Relaxed structures: CuAgCdGeSe2Te2

In CuAgCdGeSe2Te2, every Ge atom was replaced by Si, Sn or Pb. Each began in the structure of CuAgCdGeSe2Te2, and the atoms and the lattice relaxed within its symmetry.

CuAgCdSiSe2Te2 (P1), relaxed in PBEsol (GPAW):
8
Lattice="-0.0009 5.9783 -0.0142 6.0003 0.0001 -0.006 -2.9515 -2.8775 -5.7771" pbc="T T T"
Cd 0.065 -2.866 -5.778
Se 1.722 1.547 -4.38
Te -1.715 -1.328 -4.234
Ag 0.078 0.216 -2.892
Cu 3.056 2.889 -2.905
Te 1.407 4.262 -1.546
Se 4.52 1.705 -1.435
Si 5.835 2.99 -0.015

CuAgCdSnSe2Te2 (P1), relaxed in PBEsol (GPAW):
8
Lattice="0.0002 6.1191 0.0146 6.1288 0.0012 -0.0009 -3.0204 -2.9738 -6.0006" pbc="T T T"
Se 1.636 1.675 -4.404
Te -1.638 -1.513 -4.32
Ag 0.035 0.186 -2.997
Cu 3.089 2.944 -2.991
Te 1.572 4.486 -1.658
Se 4.508 1.633 -1.59
Cd 3.113 0.018 0
Sn 5.975 3.071 0.006

CuAgCdPbSe2Te2 (P1), relaxed in PBEsol (GPAW):
8
Lattice="0.0017 6.1964 0.0329 6.1925 0.0026 0.0054 -3.0586 -3.0297 -6.0387" pbc="T T T"
Te -1.605 -1.601 -4.308
Se 1.588 1.746 -4.347
Ag 0.019 0.163 -3.012
Cu 3.11 2.973 -2.991
Se 4.505 1.591 -1.651
Te 1.656 4.598 -1.691
Cd 3.16 0.022 0.003
Pb 6.032 3.119 0.021

CuAgCdSiSe2Te2 (P1), held on the lattice of CuAgCdGeSe2Te2, relaxed in r2SCAN (VASP):
8
Lattice="-0.0008 6.0878 -0.002 6.1085 0.0002 -0.0117 -2.9993 -2.9422 -5.8889" pbc="T T T"
Cd 0.086 -2.937 -5.893
Se 1.791 1.535 -4.483
Te -1.758 -1.365 -4.341
Cu 3.101 2.942 -2.957
Ag 0.059 0.218 -2.944
Te 1.423 4.324 -1.549
Se 4.614 1.776 -1.433
Si 5.945 3.046 -0.014

CuAgCdSiSe2Te2 (P1), held on the lattice of CuAgCdGeSe2Te2, relaxed in PBEsol (GPAW):
8
Lattice="0.0003 6.0383 -0.0001 6.0491 0.0013 -0.0015 -2.9804 -2.9206 -5.8332" pbc="T T T"
Cd 0.076 -2.91 -5.833
Se 1.738 1.539 -4.406
Te -1.732 -1.36 -4.283
Ag 0.054 0.199 -2.915
Cu 3.067 2.918 -2.92
Te 1.422 4.31 -1.542
Se 4.563 1.738 -1.438
Si 5.888 3.024 -0.003
